Relaxed structures: Hg3Zn3S5Se

Biaxial strain was applied to Hg3Zn3S5Se in the (0001) plane. Positive strain is tensile. Indices refer to the conventional cell of the ordered crystal (P3m1). The atoms and the rest of the lattice relaxed, so that the only stress is the imposed one.

Hg3Zn3S5Se (P3m1), -2% biaxial strain in the (0001) plane, relaxed in PBEsol (ABINIT):
{"group": "P3m1", "cell": {"a": 3.887, "c": 20.278}, "sites": [["Hg", "1b", "1/3", "2/3", 0.6699], ["Hg", "1c", "2/3", "1/3", 0.1754], ["Hg", "1c", "2/3", "1/3", 0.8474], ["S", "1a", 0, 0, 0.1198], ["S", "1b", "1/3", "2/3", 0.4485], ["S", "1b", "1/3", "2/3", 0.7909], ["S", "1c", "2/3", "1/3", 0.2985], ["S", "1c", "2/3", "1/3", 0.9704], ["Se", "1a", 0, 0, 0.6043], ["Zn", "1a", 0, 0, 0.0063], ["Zn", "1a", 0, 0, 0.4844], ["Zn", "1b", "1/3", "2/3", 0.3343]]}

Hg3Zn3S5Se (P3m1), -1% biaxial strain in the (0001) plane, relaxed in PBEsol (ABINIT):
{"group": "P3m1", "cell": {"a": 3.927, "c": 20.124}, "sites": [["Hg", "1b", "1/3", "2/3", 0.6692], ["Hg", "1c", "2/3", "1/3", 0.1745], ["Hg", "1c", "2/3", "1/3", 0.8464], ["S", "1a", 0, 0, 0.1205], ["S", "1b", "1/3", "2/3", 0.4492], ["S", "1b", "1/3", "2/3", 0.7915], ["S", "1c", "2/3", "1/3", 0.299], ["S", "1c", "2/3", "1/3", 0.9708], ["Se", "1a", 0, 0, 0.605], ["Zn", "1a", 0, 0, 0.0058], ["Zn", "1a", 0, 0, 0.4841], ["Zn", "1b", "1/3", "2/3", 0.334]]}

Hg3Zn3S5Se (P3m1), +1% biaxial strain in the (0001) plane, relaxed in PBEsol (ABINIT):
{"group": "P3m1", "cell": {"a": 4.006, "c": 19.829}, "sites": [["Hg", "1b", "1/3", "2/3", 0.6678], ["Hg", "1c", "2/3", "1/3", 0.1726], ["Hg", "1c", "2/3", "1/3", 0.8446], ["S", "1a", 0, 0, 0.1218], ["S", "1b", "1/3", "2/3", 0.4504], ["S", "1b", "1/3", "2/3", 0.7929], ["S", "1c", "2/3", "1/3", 0.2998], ["S", "1c", "2/3", "1/3", 0.9716], ["Se", "1a", 0, 0, 0.6067], ["Zn", "1a", 0, 0, 0.005], ["Zn", "1a", 0, 0, 0.4836], ["Zn", "1b", "1/3", "2/3", 0.3331]]}

Hg3Zn3S5Se (P3m1), +2% biaxial strain in the (0001) plane, relaxed in PBEsol (ABINIT):
{"group": "P3m1", "cell": {"a": 4.046, "c": 19.683}, "sites": [["Hg", "1b", "1/3", "2/3", 0.6671], ["Hg", "1c", "2/3", "1/3", 0.1716], ["Hg", "1c", "2/3", "1/3", 0.8436], ["S", "1a", 0, 0, 0.1224], ["S", "1b", "1/3", "2/3", 0.451], ["S", "1b", "1/3", "2/3", 0.7935], ["S", "1c", "2/3", "1/3", 0.3002], ["S", "1c", "2/3", "1/3", 0.972], ["Se", "1a", 0, 0, 0.6076], ["Zn", "1a", 0, 0, 0.0046], ["Zn", "1a", 0, 0, 0.4834], ["Zn", "1b", "1/3", "2/3", 0.3328]]}

Hg3Zn3S5Se (P3m1), +2% biaxial strain in the (0001) plane, other dimensions held, relaxed in PBEsol (ABINIT):
{"group": "P3m1", "cell": {"a": 4.046, "c": 19.973}, "sites": [["Hg", "1b", "1/3", "2/3", 0.6676], ["Hg", "1c", "2/3", "1/3", 0.1721], ["Hg", "1c", "2/3", "1/3", 0.844], ["S", "1a", 0, 0, 0.1219], ["S", "1b", "1/3", "2/3", 0.4505], ["S", "1b", "1/3", "2/3", 0.7929], ["S", "1c", "2/3", "1/3", 0.2995], ["S", "1c", "2/3", "1/3", 0.9713], ["Se", "1a", 0, 0, 0.6074], ["Zn", "1a", 0, 0, 0.0052], ["Zn", "1a", 0, 0, 0.4842], ["Zn", "1b", "1/3", "2/3", 0.3333]]}
